Relaxed structures: WNbO4

A uniaxial stress strained WNbO4 along [010]. Positive strain is tensile. Indices refer to the conventional cell of the ordered crystal (Cmmm). On the tetragonal axes of the simpler crystal in which Nb and W aren't told apart, [010] is of the type <110>. The atoms and the rest of the lattice relaxed, so that the only stress is the imposed one.

WNbO4 (Cmmm), -0.5% uniaxial strain along [010], relaxed in PBEsol (GPAW):
{"group": "Cmmm", "cell": {"a": 6.966, "b": 6.994, "c": 2.768}, "sites": [["Nb", "2a", 0, 0, 0], ["O", "4h", 0.2196, 0, 0.5], ["O", "4i", 0, 0.288, 0], ["W", "2c", 0, 0.5, 0.5]]}

WNbO4 (Cmmm), -1% uniaxial strain along [010], relaxed in PBEsol (GPAW):
{"group": "Cmmm", "cell": {"a": 6.959, "b": 6.964, "c": 2.775}, "sites": [["Nb", "2a", 0, 0, 0], ["O", "4g", 0.2118, 0.5, 0], ["O", "4j", 0, 0.2195, 0.5], ["W", "2c", 0, 0.5, 0.5]]}

WNbO4 (Cmmm), -1.5% uniaxial strain along [010], relaxed in PBEsol (GPAW):
{"group": "Cmmm", "cell": {"a": 6.924, "b": 6.961, "c": 2.782}, "sites": [["Nb", "2a", 0, 0, 0], ["O", "4g", 0.2115, 0.5, 0], ["O", "4j", 0, 0.2193, 0.5], ["W", "2c", 0, 0.5, 0.5]]}

WNbO4 (Cmmm), -1.5% uniaxial strain along [010], other dimensions held, relaxed in PBEsol (GPAW):
{"group": "Cmmm", "cell": {"a": 6.924, "b": 6.969, "c": 2.761}, "sites": [["Nb", "2a", 0, 0, 0], ["O", "4g", 0.2122, 0.5, 0], ["O", "4j", 0, 0.2199, 0.5], ["W", "2c", 0, 0.5, 0.5]]}
